Relaxed structures: Ag2CuAsS4

In Ag2CuAsS4, every As atom was replaced by P or Sb. Each began in the structure of Ag2CuAsS4, and the atoms and the lattice relaxed within its symmetry.

Ag2CuAsS4 (I-4), relaxed in PBEsol (our DFT code):
{"group": "I-4", "cell": {"a": 5.59, "c": 10.405}, "sites": [["Ag", "2a", 0, 0, 0], ["Ag", "2d", 0, 0.5, 0.75], ["As", "2c", 0, 0.5, 0.25], ["Cu", "2b", 0, 0, 0.5], ["S", "8g", 0.2115, 0.2532, 0.3761]]}

Ag2CuAsS4 (I-4), relaxed in optB88-vdW (VASP):
{"group": "I-4", "cell": {"a": 5.722, "c": 10.503}, "sites": [["Ag", "2a", 0, 0, 0], ["Ag", "2d", 0, 0.5, 0.75], ["As", "2c", 0, 0.5, 0.25], ["Cu", "2b", 0, 0, 0.5], ["S", "8g", 0.2091, 0.2546, 0.3759]]}

Ag2CuAsS4 (I-4), relaxed in HSE06 (our DFT code):
{"group": "I-4", "cell": {"a": 5.716, "c": 10.447}, "sites": [["Ag", "2a", 0, 0, 0], ["Ag", "2d", 0, 0.5, 0.75], ["As", "2c", 0, 0.5, 0.25], ["Cu", "2b", 0, 0, 0.5], ["S", "8g", 0.2031, 0.2628, 0.3728]]}

Ag2CuAsS4 (I-4), relaxed in HSE12 (VASP):
{"group": "I-4", "cell": {"a": 5.713, "c": 10.416}, "sites": [["Ag", "2a", 0, 0, 0], ["Ag", "2d", 0, 0.5, 0.75], ["As", "2c", 0, 0.5, 0.25], ["Cu", "2b", 0, 0, 0.5], ["S", "8g", 0.2021, 0.2646, 0.3721]]}

Ag2CuPS4 (I-4), relaxed in PBEsol (our DFT code):
{"group": "I-4", "cell": {"a": 5.537, "c": 10.049}, "sites": [["Ag", "2a", 0, 0, 0], ["Ag", "2d", 0, 0.5, 0.75], ["Cu", "2b", 0, 0, 0.5], ["P", "2c", 0, 0.5, 0.25], ["S", "8g", 0.1987, 0.2666, 0.37]]}

Ag2CuPS4 (I-4), relaxed in HSE06 (our DFT code):
{"group": "I-4", "cell": {"a": 5.662, "c": 10.148}, "sites": [["Ag", "2a", 0, 0, 0], ["Ag", "2d", 0, 0.5, 0.75], ["Cu", "2b", 0, 0, 0.5], ["P", "2c", 0, 0.5, 0.25], ["S", "8g", 0.1924, 0.274, 0.3676]]}

Ag2CuPS4 (I-4), relaxed in HSE12 (VASP):
{"group": "I-4", "cell": {"a": 5.657, "c": 10.119}, "sites": [["Ag", "2a", 0, 0, 0], ["Ag", "2d", 0, 0.5, 0.75], ["Cu", "2b", 0, 0, 0.5], ["P", "2c", 0, 0.5, 0.25], ["S", "8g", 0.1916, 0.2755, 0.367]]}

Ag2CuSbS4 (I-4), relaxed in PBEsol (our DFT code):
{"group": "I-4", "cell": {"a": 5.661, "c": 10.829}, "sites": [["Ag", "2a", 0, 0, 0], ["Ag", "2d", 0, 0.5, 0.75], ["Cu", "2b", 0, 0, 0.5], ["S", "8g", 0.2252, 0.2388, 0.3821], ["Sb", "2c", 0, 0.5, 0.25]]}

Ag2CuSbS4 (I-4), relaxed in optB88-vdW (VASP):
{"group": "I-4", "cell": {"a": 5.784, "c": 10.956}, "sites": [["Ag", "2a", 0, 0, 0], ["Ag", "2d", 0, 0.5, 0.75], ["Cu", "2b", 0, 0, 0.5], ["S", "8g", 0.2225, 0.2405, 0.3815], ["Sb", "2c", 0, 0.5, 0.25]]}

Ag2CuSbS4 (I-4), relaxed in HSE06 (our DFT code):
{"group": "I-4", "cell": {"a": 5.789, "c": 10.884}, "sites": [["Ag", "2a", 0, 0, 0], ["Ag", "2d", 0, 0.5, 0.75], ["Cu", "2b", 0, 0, 0.5], ["S", "8g", 0.2163, 0.2491, 0.3781], ["Sb", "2c", 0, 0.5, 0.25]]}

Ag2CuSbS4 (I-4), relaxed in HSE12 (VASP):
{"group": "I-4", "cell": {"a": 5.788, "c": 10.866}, "sites": [["Ag", "2a", 0, 0, 0], ["Ag", "2d", 0, 0.5, 0.75], ["Cu", "2b", 0, 0, 0.5], ["S", "8g", 0.2156, 0.2507, 0.3774], ["Sb", "2c", 0, 0.5, 0.25]]}

Ag2CuSbS4 (I-4), held on the lattice of Ag2CuAsS4, relaxed in r2SCAN (our DFT code):
{"group": "I-4", "cell": {"a": 5.696, "c": 10.344}, "sites": [["Ag", "2a", 0, 0, 0], ["Ag", "2d", 0, 0.5, 0.75], ["Cu", "2b", 0, 0, 0.5], ["S", "8g", 0.221, 0.2417, 0.3816], ["Sb", "2c", 0, 0.5, 0.25]]}

Ag2CuSbS4 (I-4), held on the lattice of Ag2CuAsS4, relaxed in PBEsol (our DFT code):
{"group": "I-4", "cell": {"a": 5.59, "c": 10.405}, "sites": [["Ag", "2a", 0, 0, 0], ["Ag", "2d", 0, 0.5, 0.75], ["Cu", "2b", 0, 0, 0.5], ["S", "8g", 0.2274, 0.2378, 0.383], ["Sb", "2c", 0, 0.5, 0.25]]}

Ag2CuSbS4 (I-4), held on the lattice of Ag2CuAsS4, relaxed in HSE06 (our DFT code):
{"group": "I-4", "cell": {"a": 5.716, "c": 10.447}, "sites": [["Ag", "2a", 0, 0, 0], ["Ag", "2d", 0, 0.5, 0.75], ["Cu", "2b", 0, 0, 0.5], ["S", "8g", 0.2194, 0.2467, 0.3797], ["Sb", "2c", 0, 0.5, 0.25]]}

Ag2CuSbS4 (I-4), held on the lattice of Ag2CuAsS4, relaxed in HSE12 (VASP):
{"group": "I-4", "cell": {"a": 5.713, "c": 10.416}, "sites": [["Ag", "2a", 0, 0, 0], ["Ag", "2d", 0, 0.5, 0.75], ["Cu", "2b", 0, 0, 0.5], ["S", "8g", 0.2187, 0.248, 0.3792], ["Sb", "2c", 0, 0.5, 0.25]]}
